Relaxed structures: Ag7Cu6Al

One point defect at a time was put into Ag7Cu6Al: Cu vacancy (site 6 of 6); Ag vacancy (next to 8 Ag, 2 Al and 2 Cu). The perfect cell has 28 atoms. Its lattice was held, and the atoms relaxed.

Ag7Cu6Al (Pm), relaxed in PBEsol (VASP):
{"group": "Pm", "cell": {"a": 4.635, "b": 4.41, "c": 10.073, "beta": 103.1}, "sites": [["Ag", "1a", 0.0538, 0, 0.4455], ["Ag", "1a", 0.4638, 0, 0.2888], ["Ag", "1a", 0.8791, 0, 0.1185], ["Ag", "1b", 0.2578, 0.5, 0.1241], ["Ag", "1b", 0.5187, 0.5, 0.7265], ["Ag", "1b", 0.8382, 0.5, 0.2846], ["Ag", "1b", 0.9485, 0.5, 0.5848], ["Al", "1b", 0.4025, 0.5, 0.4392], ["Cu", "1a", 0.1796, 0, 0.7268], ["Cu", "1a", 0.3253, 0, 0.9755], ["Cu", "1a", 0.6106, 0, 0.5871], ["Cu", "1a", 0.7653, 0, 0.8514], ["Cu", "1b", 0.0899, 0.5, 0.8605], ["Cu", "1b", 0.6669, 0.5, 0.9866]]}

A neutral Cu vacancy (site 6 of 6) in Ag7Cu6Al (Pm), 28-atom cell, relaxed in PBEsol (VASP):
27
Lattice="-4.6352 4.4097 -0.0083 -4.6352 -4.4097 -0.0083 2.3344 0 9.8147" pbc="T T T"
Ag -3.725 -2.203 1.204
Ag -5.473 0 1.158
Ag -0.829 0 1.171
Ag -3.725 2.203 1.204
Ag -6.038 -2.225 2.799
Ag -7.779 0 2.812
Ag -3.144 0 2.822
Ag -6.038 2.225 2.799
Al -3.78 -2.189 4.296
Al -3.78 2.189 4.296
Ag -5.429 0 4.351
Ag -0.69 0 4.455
Ag -1.601 -2.23 5.733
Ag -1.601 2.23 5.733
Cu -3.158 0 5.752
Ag -3.91 -2.265 7.091
Cu -5.425 0 7.124
Ag -3.91 2.265 7.091
Cu -0.909 0 7.158
Cu -1.571 -2.211 8.423
Cu -3.078 0 8.353
Cu 1.611 0 8.365
Cu -1.571 2.211 8.423
Cu -5.376 0 9.555
Cu -0.727 0 9.575
Cu -3.814 -2.205 9.654
Cu -3.814 2.205 9.654

A neutral Ag vacancy (next to 8 Ag, 2 Al and 2 Cu) in Ag7Cu6Al (Pm), 28-atom cell, relaxed in PBEsol (VASP):
27
Lattice="-4.6352 4.4097 -0.0083 -4.6352 -4.4097 -0.0083 2.3344 0 9.8147" pbc="T T T"
Ag -5.488 0 1.171
Ag -0.828 0 1.211
Ag -3.741 -2.268 1.267
Ag -3.741 2.268 1.267
Ag -6.09 -2.163 2.782
Ag -3.162 0 2.84
Ag -6.09 2.163 2.782
Ag -0.632 0 4.23
Al -3.766 -2.235 4.258
Ag -5.474 0 4.348
Al -3.766 2.235 4.258
Ag -1.57 -2.156 5.707
Cu -3.171 0 5.742
Ag -1.57 2.156 5.707
Cu -7.787 0 5.778
Ag -3.89 -2.201 7.124
Cu -5.492 0 7.081
Cu -0.826 0 7.134
Ag -3.89 2.201 7.124
Cu -3.042 0 8.352
Cu 1.594 0 8.398
Cu -1.555 -2.203 8.457
Cu -1.555 2.203 8.457
Cu -5.361 0 9.523
Cu -0.741 0 9.592
Cu -3.828 -2.21 9.694
Cu -3.828 2.21 9.694
